Relaxed structures: CoPt2NiSi2

In CoPt2NiSi2, every Co atom was replaced by Ru, Pd or Ir. Each began in the structure of CoPt2NiSi2, and the atoms and the lattice relaxed within its symmetry.

RuPt2NiSi2 (R-3m), held on the lattice of CoPt2NiSi2, relaxed in LDA:
{"group": "R-3m", "cell": {"a": 3.6, "c": 22.383}, "sites": [["Ni", "3b", 0, 0, 0.5], ["Pt", "6c", 0, 0, 0.3941], ["Ru", "3a", 0, 0, 0], ["Si", "6c", 0, 0, 0.1189]]}
